Relaxed structures: SnPtS4

In SnPtS4, one Pt atom in 4 was replaced by Cr, Ga or Bi. All runs used one cell of 24 atoms, in which the atoms and the lattice relaxed.

Cr substituting for Pt in SnPtS4 (P3m1), 1 in 4, spin-polarized, relaxed in rev-vdW-DF2 (VASP):
{"group": "P3m1", "cell": {"a": 7.227, "c": 11.001}, "sites": [["Cr", "1a", 0, 0, 0.367], ["Pt", "3d", 0.5002, 0.0005, 0.3705], ["S", "1a", 0, 0, 0.7428], ["S", "1b", "1/3", "2/3", 0.0165], ["S", "1b", "1/3", "2/3", 0.4794], ["S", "1c", "2/3", "1/3", 0.2634], ["S", "3d", 0.0006, 0.5003, 0.7418], ["S", "3d", 0.1658, 0.3316, 0.2615], ["S", "3d", 0.3326, 0.1663, 0.4825], ["S", "3d", 0.3341, 0.167, 0.016], ["Sn", "1c", "2/3", "1/3", 0.8775], ["Sn", "3d", 0.167, 0.334, 0.8789]]}

Ga substituting for Pt in SnPtS4 (P3m1), 1 in 4, relaxed in rev-vdW-DF2 (VASP):
{"group": "P3m1", "cell": {"a": 7.258, "c": 10.888}, "sites": [["Ga", "1a", 0, 0, 0.3745], ["Pt", "3d", 0.5001, 0.0002, 0.3719], ["S", "1a", 0, 0, 0.7399], ["S", "1b", "1/3", "2/3", 0.0159], ["S", "1b", "1/3", "2/3", 0.4814], ["S", "1c", "2/3", "1/3", 0.2634], ["S", "3d", 0.0004, 0.5002, 0.7389], ["S", "3d", 0.1714, 0.3427, 0.2592], ["S", "3d", 0.3345, 0.1673, 0.0153], ["S", "3d", 0.3449, 0.1725, 0.4872], ["Sn", "1c", "2/3", "1/3", 0.8756], ["Sn", "3d", 0.167, 0.3339, 0.8772]]}

Bi substituting for Pt in SnPtS4 (P3m1), 1 in 4, relaxed in rev-vdW-DF2 (VASP):
{"group": "P3m1", "cell": {"a": 7.322, "c": 11.251}, "sites": [["Bi", "1a", 0, 0, 0.3771], ["Pt", "3d", 0.5002, 0.0003, 0.3739], ["S", "1a", 0, 0, 0.7428], ["S", "1b", "1/3", "2/3", 0.0076], ["S", "1b", "1/3", "2/3", 0.4811], ["S", "1c", "2/3", "1/3", 0.2668], ["S", "3d", 0.0009, 0.5005, 0.7423], ["S", "3d", 0.1837, 0.3673, 0.255], ["S", "3d", 0.3329, 0.1665, 0.0086], ["S", "3d", 0.3737, 0.1868, 0.4948], ["Sn", "1c", "2/3", "1/3", 0.8746], ["Sn", "3d", 0.1671, 0.3342, 0.8754]]}
